Relaxed structures: Ba2SrCaO4

One point defect at a time was put into Ba2SrCaO4: Ca vacancy; Ba vacancy (site 1 of 2). The perfect cell has 32 atoms. Its lattice was held, and the atoms relaxed.

Ba2SrCaO4 (P2/m), relaxed in r2SCAN+D4:
{"group": "P2/m", "cell": {"a": 6.406, "b": 3.702, "c": 6.477, "beta": 109.21}, "sites": [["Ba", "1a", 0, 0, 0], ["Ba", "1e", 0.5, 0.5, 0], ["Ca", "1g", 0.5, 0, 0.5], ["O", "2m", 0.25, 0, 0.7281], ["O", "2n", 0.2637, 0.5, 0.2739], ["Sr", "1f", 0, 0.5, 0.5]]}

A neutral Ca vacancy in Ba2SrCaO4 (P2/m), 32-atom cell, spin-polarized, relaxed in r2SCAN:
{"group": "C2/m", "cell": {"a": 12.844, "b": 14.847, "c": 7.479, "beta": 124.96}, "sites": [["Ba", "2a", 0, 0, 0], ["Ba", "2b", 0, 0.5, 0], ["Ba", "4g", 0, 0.2625, 0], ["Ba", "8j", 0.2403, 0.1249, 0.9892], ["Ca", "2d", 0, 0.5, 0.5], ["Ca", "4h", 0, 0.2548, 0.5], ["O", "4i", 0.2252, 0.5, 0.2437], ["O", "4i", 0.2453, 0.5, 0.7336], ["O", "8j", 0.003, 0.3782, 0.2841], ["O", "8j", 0.0084, 0.144, 0.2446], ["O", "8j", 0.2347, 0.249, 0.7272], ["Sr", "8j", 0.247, 0.1268, 0.4906]]}

A neutral Ca vacancy in Ba2SrCaO4 (P2/m), 32-atom cell, spin-polarized, relaxed in PBEsol:
{"group": "C2/m", "cell": {"a": 12.741, "b": 14.729, "c": 7.416, "beta": 124.98}, "sites": [["Ba", "2a", 0, 0, 0], ["Ba", "2b", 0, 0.5, 0], ["Ba", "4g", 0, 0.2631, 0], ["Ba", "8j", 0.2396, 0.1246, 0.9874], ["Ca", "2d", 0, 0.5, 0.5], ["Ca", "4h", 0, 0.2555, 0.5], ["O", "4i", 0.2259, 0.5, 0.2436], ["O", "4i", 0.2456, 0.5, 0.734], ["O", "8j", 0.0028, 0.3782, 0.2845], ["O", "8j", 0.0081, 0.1443, 0.2418], ["O", "8j", 0.2347, 0.2491, 0.7278], ["Sr", "8j", 0.2464, 0.1265, 0.4906]]}

A neutral Ca vacancy in Ba2SrCaO4 (P2/m), 32-atom cell, spin-polarized, relaxed in r2SCAN+D4:
{"group": "C2/m", "cell": {"a": 12.812, "b": 14.809, "c": 7.463, "beta": 124.95}, "sites": [["Ba", "2a", 0, 0, 0], ["Ba", "2b", 0, 0.5, 0], ["Ba", "4g", 0, 0.2626, 0], ["Ba", "8j", 0.2402, 0.1248, 0.989], ["Ca", "2d", 0, 0.5, 0.5], ["Ca", "4h", 0, 0.2545, 0.5], ["O", "4i", 0.2254, 0.5, 0.2441], ["O", "4i", 0.245, 0.5, 0.7331], ["O", "8j", 0.003, 0.3782, 0.2841], ["O", "8j", 0.0085, 0.1439, 0.2452], ["O", "8j", 0.2347, 0.249, 0.7273], ["Sr", "8j", 0.247, 0.1268, 0.4907]]}

A neutral Ba vacancy (site 1 of 2) in Ba2SrCaO4 (P2/m), 32-atom cell, spin-polarized, relaxed in r2SCAN:
{"group": "C2/m", "cell": {"a": 12.844, "b": 14.847, "c": 7.479, "beta": 124.96}, "sites": [["Ba", "2b", 0, 0.5, 0], ["Ba", "4g", 0, 0.2451, 0], ["Ba", "8j", 0.2421, 0.1215, 0.9996], ["Ca", "2c", 0, 0, 0.5], ["Ca", "2d", 0, 0.5, 0.5], ["Ca", "4h", 0, 0.2613, 0.5], ["O", "4i", 0.2178, 0.5, 0.7021], ["O", "4i", 0.2393, 0, 0.7292], ["O", "8j", 0.0017, 0.3708, 0.2606], ["O", "8j", 0.0077, 0.1332, 0.3214], ["O", "8j", 0.2468, 0.2534, 0.7371], ["Sr", "8j", 0.2488, 0.1232, 0.501]]}

A neutral Ba vacancy (site 1 of 2) in Ba2SrCaO4 (P2/m), 32-atom cell, spin-polarized, relaxed in PBEsol:
{"group": "C2/m", "cell": {"a": 12.741, "b": 14.729, "c": 7.416, "beta": 124.98}, "sites": [["Ba", "2b", 0, 0.5, 0], ["Ba", "4g", 0, 0.2435, 0], ["Ba", "8j", 0.2396, 0.1213, 0.9984], ["Ca", "2c", 0, 0, 0.5], ["Ca", "2d", 0, 0.5, 0.5], ["Ca", "4h", 0, 0.2548, 0.5], ["O", "4i", 0.2185, 0.5, 0.7032], ["O", "4i", 0.2368, 0, 0.7273], ["O", "8j", 0.0021, 0.3735, 0.2634], ["O", "8j", 0.0073, 0.1348, 0.3017], ["O", "8j", 0.244, 0.2506, 0.7359], ["Sr", "8j", 0.2461, 0.1233, 0.4972]]}

A neutral Ba vacancy (site 1 of 2) in Ba2SrCaO4 (P2/m), 32-atom cell, spin-polarized, relaxed in r2SCAN+D4:
{"group": "C2/m", "cell": {"a": 12.812, "b": 14.809, "c": 7.463, "beta": 124.95}, "sites": [["Ba", "2b", 0, 0.5, 0], ["Ba", "4g", 0, 0.2447, 0], ["Ba", "8j", 0.2419, 0.1214, 0.9995], ["Ca", "2c", 0, 0, 0.5], ["Ca", "2d", 0, 0.5, 0.5], ["Ca", "4h", 0, 0.2612, 0.5], ["O", "4i", 0.218, 0.5, 0.7022], ["O", "4i", 0.2391, 0, 0.729], ["O", "8j", 0.0017, 0.3708, 0.2608], ["O", "8j", 0.0078, 0.1331, 0.3208], ["O", "8j", 0.2465, 0.2532, 0.7368], ["Sr", "8j", 0.2488, 0.1232, 0.5009]]}
